Relaxed structures: FeSe

In FeSe, every Se atom was replaced by S or Te. Each began in the structure of FeSe, and the atoms and the lattice relaxed within its symmetry.

FeSe (P4/nmm), relaxed in rVV10 (our DFT code) (doubtful):
{"group": "P4/nmm", "origin": 2, "cell": {"a": 3.692, "c": 5.518}, "sites": [["Fe", "2a", 0.25, 0.75, 0], ["Se", "2c", 0.25, 0.25, 0.7444]]}

FeSe (P4/nmm), relaxed in LDA (VASP) (doubtful):
{"group": "P4/nmm", "origin": 2, "cell": {"a": 3.588, "c": 5.359}, "sites": [["Fe", "2a", 0.25, 0.75, 0], ["Se", "2c", 0.25, 0.25, 0.743]]}

FeS (P4/nmm), relaxed in rVV10 (our DFT code):
{"group": "P4/nmm", "origin": 2, "cell": {"a": 3.613, "c": 5.021}, "sites": [["Fe", "2a", 0.25, 0.75, 0], ["S", "2c", 0.25, 0.25, 0.7559]]}

FeS (P4/nmm), relaxed in LDA (VASP):
{"group": "P4/nmm", "origin": 2, "cell": {"a": 3.521, "c": 4.891}, "sites": [["Fe", "2a", 0.25, 0.75, 0], ["S", "2c", 0.25, 0.25, 0.7537]]}

FeS (P4/nmm), relaxed in r2SCAN+rVV10 (VASP):
{"group": "P4/nmm", "origin": 2, "cell": {"a": 3.559, "c": 4.985}, "sites": [["Fe", "2a", 0.25, 0.75, 0], ["S", "2c", 0.25, 0.25, 0.7583]]}

FeTe (P4/nmm), spin-polarized, relaxed in LDA (VASP) (doubtful):
{"group": "P4/nmm", "origin": 2, "cell": {"a": 3.59, "c": 6.198}, "sites": [["Fe", "2a", 0.25, 0.75, 0], ["Te", "2c", 0.25, 0.25, 0.7219]]}

FeS (P4/nmm), held on the lattice of FeSe, relaxed in rVV10 (our DFT code) (doubtful):
{"group": "P4/nmm", "origin": 2, "cell": {"a": 3.692, "c": 5.518}, "sites": [["Fe", "2a", 0.25, 0.75, 0], ["S", "2c", 0.25, 0.25, 0.7823]]}

FeS (P4/nmm), held on the lattice of FeSe, relaxed in LDA (VASP) (doubtful):
{"group": "P4/nmm", "origin": 2, "cell": {"a": 3.588, "c": 5.36}, "sites": [["Fe", "2a", 0.25, 0.75, 0], ["S", "2c", 0.25, 0.25, 0.7805]]}

FeS (P4/nmm), held on the lattice of FeSe, relaxed in r2SCAN+rVV10 (VASP) (doubtful):
{"group": "P4/nmm", "origin": 2, "cell": {"a": 3.64, "c": 5.469}, "sites": [["Fe", "2a", 0.25, 0.75, 0], ["S", "2c", 0.25, 0.25, 0.7847]]}
